Relaxed structures: Ni2AuGa

One point defect at a time was put into Ni2AuGa: Au-on-Ni antisite; Au vacancy. The perfect cell has 32 atoms. Its lattice was held, and the atoms relaxed.

Ni2AuGa (P4/mmm), relaxed in PBEsol:
{"group": "P4/mmm", "cell": {"a": 3.79, "c": 3.555}, "sites": [["Au", "1a", 0, 0, 0], ["Ga", "1c", 0.5, 0.5, 0], ["Ni", "2e", 0, 0.5, 0.5]]}

Ni2AuGa (P4/mmm), relaxed in r2SCAN+rVV10:
{"group": "P4/mmm", "cell": {"a": 3.788, "c": 3.56}, "sites": [["Au", "1a", 0, 0, 0], ["Ga", "1c", 0.5, 0.5, 0], ["Ni", "2e", 0, 0.5, 0.5]]}

A neutral Au-on-Ni antisite in Ni2AuGa (P4/mmm), 32-atom cell, relaxed in r2SCAN:
{"group": "Immm", "cell": {"a": 7.608, "b": 7.608, "c": 14.286}, "sites": [["Au", "2a", 0, 0, 0], ["Au", "8m", 0.2413, 0.5, 0.3714], ["Au", "8m", 0.249, 0, 0.3755], ["Ga", "8l", 0, 0.2474, 0.3758], ["Ga", "8l", 0, 0.2565, 0.1316], ["Ni", "2b", 0, 0.5, 0.5], ["Ni", "2c", 0, 0, 0.5], ["Ni", "2d", 0, 0.5, 0], ["Ni", "4i", 0, 0, 0.2496], ["Ni", "4j", 0, 0.5, 0.2482], ["Ni", "8k", 0.25, 0.25, 0.25], ["Ni", "8n", 0.2443, 0.249, 0.5]]}

A neutral Au-on-Ni antisite in Ni2AuGa (P4/mmm), 32-atom cell, relaxed in PBEsol:
{"group": "Immm", "cell": {"a": 7.581, "b": 7.581, "c": 14.219}, "sites": [["Au", "2a", 0, 0, 0], ["Au", "8m", 0.2416, 0.5, 0.3715], ["Au", "8m", 0.2488, 0, 0.3754], ["Ga", "8l", 0, 0.2476, 0.3757], ["Ga", "8l", 0, 0.2565, 0.1312], ["Ni", "2b", 0, 0.5, 0.5], ["Ni", "2c", 0, 0, 0.5], ["Ni", "2d", 0, 0.5, 0], ["Ni", "4i", 0, 0, 0.2495], ["Ni", "4j", 0, 0.5, 0.2482], ["Ni", "8k", 0.25, 0.25, 0.25], ["Ni", "8n", 0.2452, 0.2491, 0.5]]}

A neutral Au-on-Ni antisite in Ni2AuGa (P4/mmm), 32-atom cell, relaxed in r2SCAN+rVV10:
{"group": "Immm", "cell": {"a": 7.576, "b": 7.576, "c": 14.24}, "sites": [["Au", "2a", 0, 0, 0], ["Au", "8m", 0.2413, 0.5, 0.3714], ["Au", "8m", 0.249, 0, 0.3755], ["Ga", "8l", 0, 0.2474, 0.3757], ["Ga", "8l", 0, 0.2564, 0.1314], ["Ni", "2b", 0, 0.5, 0.5], ["Ni", "2c", 0, 0, 0.5], ["Ni", "2d", 0, 0.5, 0], ["Ni", "4i", 0, 0, 0.2496], ["Ni", "4j", 0, 0.5, 0.2482], ["Ni", "8k", 0.25, 0.25, 0.25], ["Ni", "8n", 0.2445, 0.249, 0.5]]}

A neutral Au vacancy in Ni2AuGa (P4/mmm), 32-atom cell, relaxed in r2SCAN:
{"group": "I4/mmm", "cell": {"a": 7.608, "c": 14.286}, "sites": [["Au", "2b", 0, 0, 0.5], ["Au", "4c", 0, 0.5, 0], ["Au", "4d", 0, 0.5, 0.25], ["Au", "4e", 0, 0, 0.2478], ["Ga", "8f", 0.25, 0.25, 0.25], ["Ga", "8h", 0.2387, 0.2387, 0], ["Ni", "16n", 0, 0.2438, 0.121], ["Ni", "16n", 0, 0.2491, 0.3753]]}

A neutral Au vacancy in Ni2AuGa (P4/mmm), 32-atom cell, relaxed in PBEsol:
{"group": "I4/mmm", "cell": {"a": 7.581, "c": 14.219}, "sites": [["Au", "2b", 0, 0, 0.5], ["Au", "4c", 0, 0.5, 0], ["Au", "4d", 0, 0.5, 0.25], ["Au", "4e", 0, 0, 0.2482], ["Ga", "8f", 0.25, 0.25, 0.25], ["Ga", "8h", 0.2389, 0.2389, 0], ["Ni", "16n", 0, 0.2439, 0.1213], ["Ni", "16n", 0, 0.2493, 0.3755]]}

A neutral Au vacancy in Ni2AuGa (P4/mmm), 32-atom cell, relaxed in r2SCAN+rVV10:
{"group": "I4/mmm", "cell": {"a": 7.576, "c": 14.24}, "sites": [["Au", "2b", 0, 0, 0.5], ["Au", "4c", 0, 0.5, 0], ["Au", "4d", 0, 0.5, 0.25], ["Au", "4e", 0, 0, 0.248], ["Ga", "8f", 0.25, 0.25, 0.25], ["Ga", "8h", 0.2387, 0.2387, 0], ["Ni", "16n", 0, 0.2436, 0.1209], ["Ni", "16n", 0, 0.2492, 0.3754]]}
